Y2Cr5Mn (R3m)

The starting structure is that of Y2CoNi5 (R3m), with Ni replaced by Cr, and Co replaced by Mn.

VASP relaxed the atoms and the lattice in PBE, with PBE PAW potentials (Cr_pv, Mn_pv, Y_sv), a 520 eV cutoff, Gaussian smearing of 0.1 eV and 6×6×6 k-points along the computed cell's own vectors. The spins are collinear and spin–orbit coupling is left out, so no moment has an orbital part. An atom's moment is the part within a sphere round it, so the atoms' moments needn't add up to the cell's.

Computing times, on virtual CPUs of a shared server
Method | k-points | Work | Runs | Total CPU time
PBE (VASP) | 6×6×6 | 1 cell of 24 atoms, relaxed | 4 | 22 h
A total includes any relaxation, mostly from another method's geometry, and further runs for band edges, spin states, other properties or references, whose cells and meshes can differ.

The PBE formation energy is against the pure elements, each relaxed by the same method, and has no fitted corrections. In a test on known compounds, such values lay typically 0.05 eV per atom from measured enthalpies, and over 0.18 in one case of ten.

The crystal is trigonal, R3m (No. 160, hexagonal axes), with a = 5.228 Å, c = 47.280 Å. These and the sites are of the conventional cell, and the computed one has 24 atoms.

Element | Site | Position | Spin moment in PBE (μB)
Cr | 9b | 0.3346, 0.1673, 0.1269 | 0.00
Cr | 9b | 0.1660, 0.3320, 0.2937 | 0.00
Cr | 9b | 0.5007, 0.0014, 0.0397 | 0.00
Cr | 9b | 0.3320, 0.1660, 0.2065 | 0.00
Cr | 3a | 0, 0, 0.3330 | 0.00
Cr | 3a | 0, 0, 0.8334 | 0.00
Cr | 3a | 0, 0, 0.1668 | 0.00
Mn | 3a | 0, 0, 0.6664 | 0.00
Mn | 3a | 0, 0, 0.7496 | 0.00
Mn | 3a | 0, 0, 0.2502 | 0.00
Y | 3a | 0, 0, 0.4280 | 0.00
Y | 3a | 0, 0, 0.9283 | 0.00
Y | 3a | 0, 0, 0.0718 | 0.00
Y | 3a | 0, 0, 0.5721 | 0.00
Y | 3a | 0, 0, 0 | 0.00
Y | 3a | 0, 0, 0.5000 | 0.00

Net spin moment of the 24-atom cell: PBE gives 0.00 μB
Formation energy: PBE gives 0.278 eV/atom
Volume: PBE gives 15.54 Å³ per atom

In PBE the state given has no atom with a moment of 0.1 μB or more, and no gap or one of under 0.1 eV. Its spins started with sizes of 3 μB on Cr and 4 μB on Mn. The crystal was relaxed from a start with parallel spins. No antiparallel start was tried, and one might keep its moments. The relaxation kept the symmetry of the atoms and their starting spins. Any distortions of under 0.02 Å were then averaged out.

As the formation energy is positive, the crystal is unstable against its elements in this method.